Crystal record: Hf3PtS8 (R-3m)

This crystal was derived from Sn3PtS8 (R-3m; itself made from SnS2 by substitution) by replacing Sn by Hf.

Structure relaxed by PBE in the program VASP. Also run on that structure: the hybrid HSE06 (VASP) and GLLB-SC (GPAW). Relaxed separately: the machine-learned potential PET-MAD-S 1.6.

Computing times, on virtual CPUs of a shared server
Method | k-points | One run
PBE (VASP) | 4×4×4 | not given
GLLB-SC (GPAW) | 4×4×4 | 2.8 min on 2 CPUs
HSE06 (VASP) | 2×2×2 | not given
PET-MAD-S 1.6 | n/a | under 1 s on 1 CPU
One run is the wall time to compute the 12-atom cell from scratch, at fixed geometry with those k-points, plus any analysis of its bands, orbitals and charges, which differs between methods.

Spin-orbit coupling is left out of the properties listed below, though the crystal holds Pt. The formation energy's elemental references include the S8 molecule.

Property | Method and value
Band gap (eV) | PBE gives 0.51, HSE06 gives 1.29, GLLB-SC gives 1.03
Formation energy (eV/atom) | PBE gives −1.193, PET-MAD-S 1.6 gives −1.419
Volume per atom (Å³) | PBE gives 22.33, PET-MAD-S 1.6 gives 22.30
Bulk modulus (GPa) | PBE gives 41, PET-MAD-S 1.6 gives 46
Harmonic-mean electron mass (m_e) | PBE gives 0.425, GLLB-SC gives 0.429
Harmonic-mean hole mass (m_e) | PBE gives 0.69, GLLB-SC gives 0.71
Shear modulus (GPa) | PBE gives 25, PET-MAD-S 1.6 gives 27
Debye temperature from elasticity (K) | PBE gives 239, PET-MAD-S 1.6 gives 248

In PBE the gap is indirect; the valence edge is mainly S p; the conduction edge is mainly Pt d and S p.

At 0 K, PBE finds it unstable, with imaginary vibration at the zone centre (down to 78i cm⁻¹).

Trigonal, R-3m (No. 166, hexagonal axes), with a = 7.329 Å, c = 17.282 Å
S 18h (0.1592, 0.3185, 0.0796), 6c (0, 0, 0.2486)
Hf 9d (0, 1/2, 1/2)
Pt 3a (0, 0, 0)

Hf has 6 S at 2.55 to 2.56 Å; Pt has 6 S at 2.45 Å.